Relaxed structures: Ag4Al3

One point defect at a time was put into Ag4Al3: Ag vacancy (next to 6 Ag and 6 Al); Ag vacancy (next to 7 Ag and 5 Al); N interstitial. The perfect cell has 35 atoms. Its lattice was held, and the atoms relaxed.

Ag4Al3 (Immm), relaxed in r2SCAN:
{"group": "Immm", "cell": {"a": 3.019, "b": 3.847, "c": 19.697}, "sites": [["Ag", "4i", 0, 0, 0.149], ["Ag", "4i", 0, 0, 0.429], ["Al", "2a", 0, 0, 0], ["Al", "4i", 0, 0, 0.2875]]}

Ag4Al3 (Immm), relaxed in PBEsol:
{"group": "Immm", "cell": {"a": 3.044, "b": 3.787, "c": 19.512}, "sites": [["Ag", "4i", 0, 0, 0.1492], ["Ag", "4i", 0, 0, 0.4289], ["Al", "2a", 0, 0, 0], ["Al", "4i", 0, 0, 0.2885]]}

A neutral Ag vacancy (next to 6 Ag and 6 Al) in Ag4Al3 (Immm), 35-atom cell, relaxed in r2SCAN:
34
Lattice="6.0375 -3.8474 0 3.0187 7.6948 0 -4.5281 -1.9237 9.8483" pbc="T T T"
Al 6.042 0.014 0.028
Al 6.033 3.833 0.028
Al -0.004 -0.018 0.06
Al 3.023 0.018 0.06
Ag 4.528 -1.924 1.406
Ag 7.607 1.815 1.428
Ag 1.533 2.031 1.432
Ag 4.468 2.033 1.428
Ag 4.504 5.663 1.432
Ag 0.022 -0.015 2.918
Ag 2.997 0.015 2.918
Ag 6.003 0.047 2.939
Ag 6.072 3.8 2.939
Al 4.418 2.006 4.149
Al 1.619 5.689 4.149
Al 1.471 -2.004 4.163
Al 4.528 -1.924 4.176
Al 1.548 2.004 4.163
Al 3.039 -3.881 5.635
Al 0.042 0.016 5.65
Al 2.976 -0.016 5.65
Al 3.019 3.847 5.631
Al -0.02 3.881 5.635
Ag -1.501 -1.915 6.897
Ag 1.538 -1.947 6.934
Ag -1.509 1.924 6.916
Ag 1.481 1.947 6.934
Ag 4.52 1.915 6.897
Ag 0 -3.847 8.451
Ag -3.031 -0.044 8.462
Ag 0.006 -0.035 8.459
Ag 3.013 0.035 8.459
Ag 0.012 3.891 8.462
Al -1.509 1.924 9.749

A neutral Ag vacancy (next to 6 Ag and 6 Al) in Ag4Al3 (Immm), 35-atom cell, relaxed in PBEsol:
34
Lattice="6.088 -3.7869 0 3.044 7.5738 0 -4.566 -1.8934 9.7562" pbc="T T T"
Al 6.08 0.023 0.026
Al 6.096 3.764 0.026
Al 0 -0.018 0.065
Al 3.044 0.018 0.065
Ag 4.566 -1.893 1.399
Ag 7.693 1.764 1.413
Ag 1.54 2.026 1.42
Ag 4.483 2.023 1.413
Ag 4.548 5.548 1.42
Ag 0.034 -0.017 2.894
Ag 3.01 0.017 2.894
Ag 6.024 0.07 2.914
Ag 6.152 3.717 2.914
Al 1.483 -2.002 4.094
Al 4.566 -1.893 4.115
Al 1.561 2.002 4.094
Al 4.432 2.005 4.085
Al 1.656 5.569 4.085
Al 3.076 -3.823 5.605
Al 0.049 0.013 5.615
Al 2.995 -0.013 5.615
Al -0.032 3.823 5.605
Al 3.044 3.787 5.624
Ag -1.513 -1.887 6.83
Ag 4.557 1.887 6.83
Ag 1.557 -1.923 6.868
Ag -1.522 1.893 6.851
Ag 1.487 1.923 6.868
Ag 0 -3.787 8.378
Ag -3.056 -0.051 8.384
Ag 0.009 -0.038 8.376
Ag 3.035 0.038 8.376
Ag 0.012 3.838 8.384
Al -1.522 1.893 9.649

A neutral Ag vacancy (next to 7 Ag and 5 Al) in Ag4Al3 (Immm), 35-atom cell, relaxed in r2SCAN:
34
Lattice="6.0375 -3.8474 0 3.0187 7.6948 0 -4.5281 -1.9237 9.8483" pbc="T T T"
Ag 4.528 -1.924 1.286
Ag 1.501 1.915 1.388
Ag 7.537 1.891 1.398
Ag 4.538 1.957 1.398
Ag 4.536 5.78 1.388
Ag -0.012 -0.004 2.924
Ag 3.031 0.004 2.924
Ag 6.029 -0.013 2.938
Ag 3.019 3.847 2.945
Ag 6.046 3.861 2.938
Al 1.518 -1.916 4.192
Al 4.528 -1.924 4.196
Al 1.5 1.916 4.192
Al 4.529 1.917 4.198
Al 1.508 5.778 4.198
Al 3.013 -3.857 5.682
Al 0.005 -0.015 5.682
Al 3.013 0.015 5.682
Al 3.019 3.847 5.672
Al 0.006 3.857 5.682
Ag -1.509 1.924 6.922
Ag -1.472 -1.978 6.954
Ag 1.494 -1.975 6.952
Ag 1.525 1.975 6.952
Ag 4.491 1.978 6.954
Ag -3.009 -0.023 8.448
Ag 0.008 -0.027 8.45
Ag 3.011 0.027 8.45
Ag -0.01 3.87 8.448
Al 1.48 -5.731 9.818
Al -1.48 -1.963 9.818
Al 1.498 -1.965 9.802
Al -1.509 1.924 9.842
Al 1.521 1.965 9.802

A neutral Ag vacancy (next to 7 Ag and 5 Al) in Ag4Al3 (Immm), 35-atom cell, relaxed in PBEsol:
34
Lattice="6.088 -3.7869 0 3.044 7.5738 0 -4.566 -1.8934 9.7562" pbc="T T T"
Ag 4.566 -1.893 1.29
Ag 1.514 1.888 1.378
Ag 4.578 1.929 1.384
Ag 7.598 1.858 1.384
Ag 4.574 5.686 1.378
Ag -0.011 -0.007 2.898
Ag 3.055 0.007 2.898
Ag 6.077 -0.01 2.913
Ag 3.044 3.787 2.922
Ag 6.099 3.797 2.913
Al 1.531 -1.888 4.132
Al 4.566 -1.893 4.131
Al 1.513 1.888 4.132
Al 4.566 1.892 4.136
Al 1.522 5.682 4.136
Al 3.047 -3.8 5.649
Al -0.003 3.8 5.649
Al 0.009 -0.016 5.652
Al 3.035 0.016 5.652
Al 3.044 3.787 5.652
Ag -1.522 1.893 6.85
Ag -1.477 -1.953 6.887
Ag 1.509 -1.95 6.886
Ag 1.535 1.95 6.886
Ag 4.521 1.953 6.887
Ag -3.016 -0.03 8.368
Ag 0.011 -0.025 8.368
Ag 3.033 0.025 8.368
Ag -0.028 3.817 8.368
Al 1.485 -5.632 9.723
Al -1.485 -1.942 9.723
Al 1.507 -1.943 9.706
Al 1.537 1.943 9.706
Al -1.522 1.893 9.751

A neutral N interstitial in Ag4Al3 (Immm), 35-atom cell, relaxed in r2SCAN:
36
Lattice="6.0375 -3.8474 0 3.0187 7.6948 0 -4.5281 -1.9237 9.8483" pbc="T T T"
Al 3.019 0 0.048
Al 3.008 3.849 0.04
Al 6.048 3.846 0.04
Al 0.012 -0.014 0.081
Al 6.025 0.014 0.081
Ag 4.561 -1.849 1.42
Ag 1.476 1.849 1.42
Ag 7.547 1.924 1.436
Ag 4.524 1.939 1.479
Ag 4.532 5.756 1.479
Ag 2.863 3.813 2.819
Ag 6.194 3.882 2.819
Ag 0.039 -0.027 3.002
Ag 3.019 0 3.007
Ag 5.998 0.027 3.002
Al 4.579 -1.922 4.24
Al 1.458 1.922 4.24
Al 1.505 -2.018 4.251
Al 4.532 2.018 4.251
Al 1.509 5.771 4.257
N 4.528 3.847 4.946
Al 0.072 -0.053 5.712
Al 3.019 0 5.696
Al -0.072 3.901 5.712
Al 3.201 -3.844 5.79
Al 2.837 3.844 5.79
Ag -1.509 -1.924 7.02
Ag 1.509 1.884 6.969
Ag -1.509 1.963 6.969
Ag 1.503 -1.817 7.106
Ag 4.534 1.817 7.106
Ag 0.025 -3.87 8.492
Ag -3.044 0.023 8.492
Ag -0.056 0.055 8.541
Ag 0.056 3.793 8.541
Ag 3.019 0 8.55

A neutral N interstitial in Ag4Al3 (Immm), 35-atom cell, relaxed in PBEsol:
36
Lattice="6.088 -3.7869 0 3.044 7.5738 0 -4.566 -1.8934 9.7562" pbc="T T T"
Al 3.044 0 0.049
Al 3.033 3.789 0.044
Al 6.099 3.785 0.044
Al 0.012 -0.019 0.078
Al 6.076 0.019 0.078
Ag 4.604 -1.817 1.415
Ag 1.484 1.817 1.415
Ag 7.61 1.893 1.423
Ag 4.562 1.902 1.462
Ag 4.57 5.672 1.462
Ag 2.896 3.755 2.799
Ag 6.236 3.819 2.799
Ag 0.029 -0.027 2.978
Ag 3.044 0 2.983
Ag 6.059 0.027 2.978
Al 1.518 -1.954 4.184
Al 4.614 -1.899 4.18
Al 1.474 1.899 4.18
Al 4.57 1.954 4.184
Al 1.522 5.68 4.197
N 4.566 3.787 4.874
Al 0.061 -0.044 5.684
Al 3.044 0 5.667
Al -0.061 3.831 5.684
Al 3.202 -3.787 5.759
Al 2.887 3.787 5.759
Ag -1.523 1.931 6.9
Ag 1.523 1.856 6.9
Ag -1.522 -1.893 6.953
Ag 1.512 -1.795 7.034
Ag 4.576 1.795 7.034
Ag 0.025 -3.812 8.42
Ag -3.069 0.026 8.42
Ag 3.044 0 8.463
Ag -0.059 0.056 8.455
Ag 0.059 3.73 8.455
